Trigonal TaVN from first principles

TaVN was built from TaNbN (P3m1; itself made from Ta2N by substitution) by replacing Nb by V.

How was it computed?
We optimised the atoms and lattice with plane-wave PBE in Quantum ESPRESSO, keeping the symmetry. For comparison we relaxed it with the machine-learned potential PET-OMAD-S.

Computing times, on virtual CPUs of a shared server
Method | k-points | One run
PBE (Quantum ESPRESSO) | 13×13×7 | 1.9 min on 2 CPUs
r2SCAN (GPAW) | 13×13×7 | not given
PET-OMAD-S | n/a | under 1 s on 1 CPU
One run is the wall time to compute the 3-atom cell from scratch, at fixed geometry with those k-points, plus any analysis of its bands, orbitals and charges, which differs between methods.

The plasma energy is the unscreened one, from the bands' slopes on the Fermi surface, which was sampled on a fine grid of its own, and not on the k-mesh. It is not the plasmon's energy, which is shifted by transitions between bands. Among metals that have been measured, Drude fits to optical data mostly come within 10% of such values for simple and noble metals. They are up to about 40% lower for transition metals and their compounds, and lower still for strongly correlated ones. The mean over directions is a root mean square. Spin-orbit coupling can matter with Ta: in tests on metals with 5d elements, it lowered the plasma energy by 5% typically and 17% at most. The product ρλ of resistivity and mean free path follows from the Fermi surface alone, which was sampled on a fine grid of its own, and not on the k-mesh. It assumes one mean free path λ for all electrons, and gives neither ρ nor λ by itself. The smaller it is, the less resistivity a thin film's or wire's surfaces add. As a guide to real films it is rough: among metals that have been measured, fits to resistivity against thickness match it for some, and are larger for most, at times tenfold. The mean over directions is a harmonic one. Spin-orbit coupling can matter with Ta: in tests on W and Pt, it raised ρλ by 10 to 25%.

What does the calculation predict?
Property | PBE | PET-OMAD-S
Formation energy (eV/atom) | −0.847 | −0.984
Volume per atom (Å³) | 12.16 | 11.74
Drude plasma energy (mean over directions), in eV | 4.99 | n/a
Resistivity times mean free path, ρλ (mean over directions), in 10⁻¹⁶ Ω m² | 10.2 | n/a

It has no band gap in PBE, and the states at the Fermi level are mainly V d and Ta d.

What is known of its stability?
At 0 K, PET-OMAD-S finds no imaginary vibration in a supercell of 24 atoms.

Where are the atoms?
The crystal is trigonal (P3m1). Its primitive cell in fractional coordinates:
a, b, c = 3.012, 3.012, 4.644 Å; α, β, γ = 90°, 90°, 120°
N 0 0 0.017
V 0.3333 0.6667 0.2417
Ta 0.6667 0.3333 0.7413